Relaxed structures: Se3As2S11

A uniaxial stress strained Se3As2S11 along [001]. Positive strain is tensile. Indices refer to the conventional cell of the ordered crystal (P-1). The atoms and the rest of the lattice relaxed, so that the only stress is the imposed one.

Se3As2S11 (P-1), -1.6% uniaxial strain along [001], relaxed in PBE+D3(BJ) (VASP):
{"group": "P-1", "cell": {"a": 7.766, "b": 9.573, "c": 10.899, "alpha": 113.94, "beta": 104.48, "gamma": 91.66}, "sites": [["As", "2i", 0.1981, 0.2853, 0.398], ["As", "2i", 0.3097, 0.7192, 0.1131], ["S", "2i", 0.0395, 0.1297, 0.1805], ["S", "2i", 0.067, 0.3654, 0.5594], ["S", "2i", 0.1122, 0.5673, 0.9043], ["S", "2i", 0.1733, 0.7921, 0.2765], ["S", "2i", 0.2042, 0.0102, 0.6429], ["S", "2i", 0.2292, 0.2499, 0.9962], ["S", "2i", 0.3186, 0.4709, 0.3554], ["S", "2i", 0.3633, 0.7172, 0.7283], ["S", "2i", 0.3854, 0.9283, 0.0921], ["S", "2i", 0.4147, 0.1611, 0.468], ["S", "2i", 0.4836, 0.4125, 0.8269], ["Se", "2i", 0.1878, 0.3127, 0.824], ["Se", "2i", 0.2636, 0.9651, 0.8306], ["Se", "2i", 0.3014, 0.7296, 0.5217]]}

Se3As2S11 (P-1), -0.8% uniaxial strain along [001], relaxed in PBE+D3(BJ) (VASP):
{"group": "P-1", "cell": {"a": 7.764, "b": 9.56, "c": 10.988, "alpha": 113.93, "beta": 104.61, "gamma": 91.67}, "sites": [["As", "2i", 0.1971, 0.2851, 0.3989], ["As", "2i", 0.3101, 0.7196, 0.1134], ["S", "2i", 0.0393, 0.1309, 0.1826], ["S", "2i", 0.0668, 0.3649, 0.5594], ["S", "2i", 0.1124, 0.5681, 0.9056], ["S", "2i", 0.1744, 0.7907, 0.2757], ["S", "2i", 0.205, 0.0127, 0.6449], ["S", "2i", 0.2285, 0.2484, 0.9944], ["S", "2i", 0.3175, 0.4719, 0.357], ["S", "2i", 0.3637, 0.7159, 0.7262], ["S", "2i", 0.3847, 0.9294, 0.0927], ["S", "2i", 0.4146, 0.1619, 0.4691], ["S", "2i", 0.4829, 0.4128, 0.8278], ["Se", "2i", 0.1865, 0.3129, 0.8238], ["Se", "2i", 0.265, 0.9667, 0.8303], ["Se", "2i", 0.3019, 0.7289, 0.5224]]}

Se3As2S11 (P-1), +0.8% uniaxial strain along [001], relaxed in PBE+D3(BJ) (VASP):
{"group": "P-1", "cell": {"a": 7.756, "b": 9.542, "c": 11.165, "alpha": 113.95, "beta": 104.9, "gamma": 91.49}, "sites": [["As", "2i", 0.1959, 0.2854, 0.4006], ["As", "2i", 0.3105, 0.7196, 0.1134], ["S", "2i", 0.0394, 0.1334, 0.1865], ["S", "2i", 0.0664, 0.3635, 0.5591], ["S", "2i", 0.1115, 0.5692, 0.9075], ["S", "2i", 0.1762, 0.7884, 0.2738], ["S", "2i", 0.2055, 0.0152, 0.6481], ["S", "2i", 0.2271, 0.2463, 0.9917], ["S", "2i", 0.3156, 0.4733, 0.3598], ["S", "2i", 0.3644, 0.714, 0.7223], ["S", "2i", 0.3829, 0.9293, 0.0918], ["S", "2i", 0.4144, 0.1629, 0.4706], ["S", "2i", 0.4817, 0.4133, 0.8295], ["Se", "2i", 0.1836, 0.3136, 0.8248], ["Se", "2i", 0.266, 0.9668, 0.8289], ["Se", "2i", 0.302, 0.729, 0.5232]]}

Se3As2S11 (P-1), +1.6% uniaxial strain along [001], relaxed in PBE+D3(BJ) (VASP):
{"group": "P-1", "cell": {"a": 7.753, "b": 9.534, "c": 11.254, "alpha": 113.94, "beta": 105.05, "gamma": 91.43}, "sites": [["As", "2i", 0.1952, 0.2855, 0.4016], ["As", "2i", 0.3109, 0.7196, 0.1133], ["S", "2i", 0.0392, 0.1344, 0.1887], ["S", "2i", 0.0662, 0.3631, 0.559], ["S", "2i", 0.1109, 0.5696, 0.9086], ["S", "2i", 0.1775, 0.787, 0.2729], ["S", "2i", 0.2067, 0.0167, 0.6495], ["S", "2i", 0.2264, 0.245, 0.9903], ["S", "2i", 0.3146, 0.474, 0.3612], ["S", "2i", 0.365, 0.7131, 0.7204], ["S", "2i", 0.3818, 0.9292, 0.0912], ["S", "2i", 0.4143, 0.1637, 0.4717], ["S", "2i", 0.4809, 0.4136, 0.8304], ["Se", "2i", 0.182, 0.3141, 0.8253], ["Se", "2i", 0.267, 0.9669, 0.8279], ["Se", "2i", 0.3019, 0.7289, 0.5234]]}

Se3As2S11 (P-1), +1.6% uniaxial strain along [001], other dimensions held, relaxed in PBE+D3(BJ) (VASP):
{"group": "P-1", "cell": {"a": 7.768, "b": 9.577, "c": 11.254, "alpha": 114.29, "beta": 104.95, "gamma": 91.39}, "sites": [["As", "2i", 0.1953, 0.2856, 0.4012], ["As", "2i", 0.3118, 0.7199, 0.1139], ["S", "2i", 0.0391, 0.1334, 0.1881], ["S", "2i", 0.0666, 0.3635, 0.5591], ["S", "2i", 0.1118, 0.5689, 0.9087], ["S", "2i", 0.1785, 0.7873, 0.2736], ["S", "2i", 0.2069, 0.0155, 0.6491], ["S", "2i", 0.2259, 0.2467, 0.9907], ["S", "2i", 0.3148, 0.473, 0.3607], ["S", "2i", 0.364, 0.7141, 0.7208], ["S", "2i", 0.3826, 0.9274, 0.0901], ["S", "2i", 0.4145, 0.1646, 0.4708], ["S", "2i", 0.4803, 0.4124, 0.83], ["Se", "2i", 0.1825, 0.3142, 0.8257], ["Se", "2i", 0.2666, 0.9674, 0.8277], ["Se", "2i", 0.3021, 0.728, 0.523]]}
